Relaxed structures: Li2Ca

One point defect at a time was put into Li2Ca: Li vacancy; Ca vacancy; H interstitial. The perfect cell has 24 atoms. Its lattice was held, and the atoms relaxed.

Li2Ca (Fd-3m), relaxed in PBEsol (VASP):
{"group": "Fd-3m", "origin": 2, "cell": {"a": 8.672}, "sites": [["Ca", "8b", 0.125, 0.125, 0.625], ["Li", "16c", 0, 0, 0]]}

Li2Ca (Fd-3m), relaxed in LDA (SIESTA):
{"group": "Fd-3m", "origin": 2, "cell": {"a": 8.455}, "sites": [["Ca", "8b", 0.125, 0.125, 0.625], ["Li", "16c", 0, 0, 0]]}

A neutral Li vacancy in Li2Ca (Fd-3m), 24-atom cell, relaxed in PBEsol (VASP):
{"group": "R-3m", "cell": {"a": 12.264, "c": 15.021}, "sites": [["Ca", "6c", 0, 0, 0.1251], ["Ca", "18h", 0.0027, 0.5013, 0.8754], ["Li", "9d", 0, 0.5, 0.5], ["Li", "18f", 0, 0.2506, 0], ["Li", "18h", 0.0827, 0.1654, 0.6637]]}

A neutral Li vacancy in Li2Ca (Fd-3m), 24-atom cell, relaxed in LDA (SIESTA):
{"group": "R-3m", "cell": {"a": 11.957, "c": 14.644}, "sites": [["Ca", "6c", 0, 0, 0.1253], ["Ca", "18h", 0.0033, 0.5017, 0.8757], ["Li", "9d", 0, 0.5, 0.5], ["Li", "18f", 0, 0.2509, 0], ["Li", "18h", 0.0827, 0.1654, 0.6635]]}

A neutral Ca vacancy in Li2Ca (Fd-3m), 24-atom cell, relaxed in PBEsol (VASP):
{"group": "P-43m", "cell": {"a": 8.672}, "sites": [["Ca", "3c", 0, 0.5, 0.5], ["Ca", "4e", 0.2354, 0.2354, 0.2354], ["Li", "4e", 0.3763, 0.3763, 0.6237], ["Li", "12i", 0.1292, 0.1292, 0.6175]]}

A neutral Ca vacancy in Li2Ca (Fd-3m), 24-atom cell, relaxed in LDA (SIESTA):
{"group": "P-43m", "cell": {"a": 8.455}, "sites": [["Ca", "3c", 0, 0.5, 0.5], ["Ca", "4e", 0.2352, 0.2352, 0.2352], ["Li", "4e", 0.376, 0.376, 0.624], ["Li", "12i", 0.1286, 0.1286, 0.6187]]}

A neutral H interstitial in Li2Ca (Fd-3m), 24-atom cell, relaxed in PBEsol (VASP):
25
Lattice="-8.6722 0 0 0 0 8.6722 0 8.6722 0" pbc="T T T"
Ca -0.027 0.035 0.035
Li -7.632 5.47 1.047
Li -3.291 1.091 1.091
Li -1.084 3.25 1.054
Li -5.436 7.564 1.114
Ca -6.5 2.229 2.229
Ca -2.179 6.458 2.164
Li -3.146 3.234 3.234
Li -1.084 1.054 3.25
Li -5.498 5.289 3.268
Li -7.582 7.629 3.27
H -6.476 3.819 3.819
Ca -8.599 4.319 4.319
Ca -4.339 8.613 4.327
Li -5.498 3.268 5.289
Li -3.256 5.409 5.409
Li -1.09 7.557 5.416
Li -7.632 1.047 5.47
Ca -2.179 2.164 6.458
Ca -6.52 6.542 6.542
Li -5.436 1.114 7.564
Li -7.582 3.27 7.629
Li -1.09 5.416 7.557
Li -3.256 7.599 7.599
Ca -4.339 4.327 8.613

A neutral H interstitial in Li2Ca (Fd-3m), 24-atom cell, relaxed in LDA (SIESTA):
25
Lattice="-8.4548 0 0 0 0 8.4548 0 8.4548 0" pbc="T T T"
Ca -0.025 0.033 0.033
Li -1.06 3.168 1.032
Li -7.439 5.325 1.024
Li -3.208 1.061 1.061
Li -5.301 7.375 1.08
Ca -2.129 6.295 2.11
Ca -6.334 2.176 2.176
Li -1.06 1.032 3.168
Li -3.085 3.153 3.153
Li -5.346 5.179 3.182
Li -7.398 7.434 3.182
H -6.3 3.739 3.739
Ca -8.392 4.211 4.211
Ca -4.232 8.396 4.217
Li -5.346 3.182 5.179
Li -7.439 1.024 5.325
Li -3.17 5.275 5.275
Li -1.061 7.37 5.278
Ca -2.129 2.11 6.295
Ca -6.358 6.37 6.37
Li -5.301 1.08 7.375
Li -7.398 3.182 7.434
Li -1.061 5.278 7.37
Li -3.171 7.405 7.405
Ca -4.232 4.217 8.396
